Ag2FI (R-3m)

This crystal was modelled from Ag2FBr (R-3m; itself made from AgBr by substitution) by replacing Br by I.

Method
GPAW relaxed the cell in PBE, with GPAW's PBE PAW data sets, plane waves to 600 eV, Gaussian smearing of 0.02 eV. A copy was also relaxed with the machine-learned potential PET-MAD-S 1.6.

Computing times, on virtual CPUs of a shared server
Method | k-points | One run
PBE (GPAW) | 9×9×9 | 2.7 min on 2 CPUs
MS2 (VASP) | 9×9×9 | not given
PET-MAD-S 1.6 | n/a | under 1 s on 1 CPU
One run is the wall time to compute the 4-atom cell from scratch, at fixed geometry with those k-points, plus any analysis of its bands, orbitals and charges, which differs between methods.

A machine-learned potential finds that this structure, once disturbed, distorts and gains at least 62 meV per atom. The formation energy's elemental references include the I2 molecule.

Properties
Property | PBE | PET-MAD-S 1.6
Formation energy (eV/atom) | −0.593 | −0.757
Volume per atom (Å³) | 20.73 | 20.50
Bulk modulus (GPa) | n/a | 50

It has no band gap in PBE.

Stability
At 0 K, PET-MAD-S 1.6 finds it unstable, with imaginary vibration in a supercell of 32 atoms (down to 48i cm⁻¹).

Structure
data_Ag2FI
_symmetry_space_group_name_H-M 'R-3m'
_symmetry_Int_Tables_number 166
_cell_length_a 4.313
_cell_length_b 4.313
_cell_length_c 15.442
_cell_angle_alpha 90
_cell_angle_beta 90
_cell_angle_gamma 120
loop_
_atom_site_label
_atom_site_fract_x
_atom_site_fract_y
_atom_site_fract_z
F1 0 0 0.5
I1 0 0 0
Ag1 0 0 0.2207